Relaxed structures: InGa3Se3S

The amount of Hg in InGa3Se3S was varied, by putting it in place of one Ga atom (next to 1 Ga and 3 Se) in cells of 32 and 16 atoms. In each cell the atoms and the lattice relaxed.

InGa3Se3S (P3m1), relaxed in PBE+D3(BJ) (VASP):
{"group": "P3m1", "cell": {"a": 3.784, "c": 16.051}, "sites": [["Ga", "1b", "1/3", "2/3", 0.3387], ["Ga", "1c", "2/3", "1/3", 0.6677], ["Ga", "1c", "2/3", "1/3", 0.8204], ["In", "1b", "1/3", "2/3", 0.1757], ["S", "1b", "1/3", "2/3", 0.6054], ["Se", "1b", "1/3", "2/3", 0.8932], ["Se", "1c", "2/3", "1/3", 0.0868], ["Se", "1c", "2/3", "1/3", 0.412]]}

Hg substituting for Ga (next to 1 Ga and 3 Se) in InGa3Se3S (P3m1), 8.33% Hg, spin-polarized, relaxed in PBE+D3(BJ) (VASP):
{"group": "P3m1", "cell": {"a": 7.631, "c": 15.849}, "sites": [["Ga", "1a", 0, 0, 0.653], ["Ga", "1b", "1/3", "2/3", 0.3395], ["Ga", "3d", 0.3342, 0.1671, 0.3394], ["Ga", "3d", 0.5015, 0.0031, 0.6701], ["Ga", "3d", 0.5054, 0.0109, 0.8263], ["Hg", "1a", 0, 0, 0.8101], ["In", "1b", "1/3", "2/3", 0.1741], ["In", "3d", 0.3333, 0.1667, 0.1741], ["S", "1b", "1/3", "2/3", 0.6099], ["S", "3d", 0.3408, 0.1704, 0.6012], ["Se", "1a", 0, 0, 0.0854], ["Se", "1a", 0, 0, 0.412], ["Se", "1b", "1/3", "2/3", 0.8899], ["Se", "3d", 0.0001, 0.5001, 0.0854], ["Se", "3d", 0.0003, 0.5001, 0.4128], ["Se", "3d", 0.3425, 0.1713, 0.8995]]}

Hg substituting for Ga (next to 1 Ga and 3 Se) in InGa3Se3S (P3m1), 16.7% Hg, relaxed in PBE+D3(BJ) (VASP) (doubtful):
16
Lattice="3.7837 0 0 -1.8918 3.2767 0 0 0 32.1209" pbc="T T T"
Se 1.892 1.092 1.354
In 0 2.185 2.785
Ga 0 2.185 5.402
Se 1.892 1.092 6.572
S 0 2.185 9.601
Ga 1.892 1.092 10.62
Hg 1.892 1.092 13.141
Se 0 2.185 14.78
Se 1.892 1.092 17.46
In 0 2.185 18.899
Ga 0 2.185 21.519
Se 1.892 1.092 22.693
S 0 2.185 25.768
Ga 1.892 1.092 26.769
Ga 1.892 1.092 29.219
Se 0 2.185 30.387
